Bi2GaInSe6 (P-6m2)

This crystal was modelled from Bi2GaAlO6 (P-6m2; itself made from InGaO3 by substitution) by replacing Al by In, then replacing O by Se.

We optimised the atoms and lattice with plane-wave PBEsol in VASP, keeping the symmetry. We then ran r2SCAN (VASP) on the result. For comparison we relaxed it with the machine-learned potential MACE-MPA-0.

Computing times, on virtual CPUs of a shared server
Method | k-points | One run
PBEsol (VASP) | 9×9×2 | 4.6 min on 2 CPUs
r2SCAN (VASP) | 9×9×2 | 9.7 min on 8 CPUs
MACE-MPA-0 | n/a | under 1 s on 1 CPU
One run is the wall time to compute the 10-atom cell from scratch, at fixed geometry with those k-points, plus any analysis of its bands, orbitals and charges, which differs between methods.

A machine-learned potential finds that this structure, once disturbed, distorts and gains at least 101 meV per atom. The density of states is a broadened average over interpolated bands, and can be 20% or more from the value at the Fermi level itself. The orbitals' densities at the program's own Fermi level add up to more than the PBEsol density of states. Two such values in three are over 10% too low, and some by half. Spin-orbit coupling is left out of the properties listed below, though the crystal holds Bi.

Property | Method and value
Band gap (eV) | PBEsol gives 0.00, r2SCAN gives 0.16
Formation energy (eV/atom) | PBEsol gives −0.301, MACE-MPA-0 gives −0.366
Volume per atom (Å³) | PBEsol gives 28.09, MACE-MPA-0 gives 29.28
Bulk modulus (GPa) | MACE-MPA-0 gives 48
Density of states at E_F (states/eV per atom) | PBEsol gives 0.09

It has no band gap in PBEsol.

At 0 K, MACE-MPA-0 finds it unstable, with imaginary vibration at the zone centre (down to 56i cm⁻¹).

The crystal is hexagonal (P-6m2). Its primitive cell in fractional coordinates:
a, b, c = 4.453, 4.453, 16.36 Å; α, β, γ = 90°, 90°, 120°
Se 0.3333 0.6667 0.1686
Se 0.6667 0.3333 0.6553
Se 0.6667 0.3333 0.3447
Se 0.3333 0.6667 0.8314
Se 0 0 0
Se 0 0 0.5
In 0.3333 0.6667 0
Ga 0.6667 0.3333 0.5
Bi 0 0 0.2574
Bi 0 0 0.7426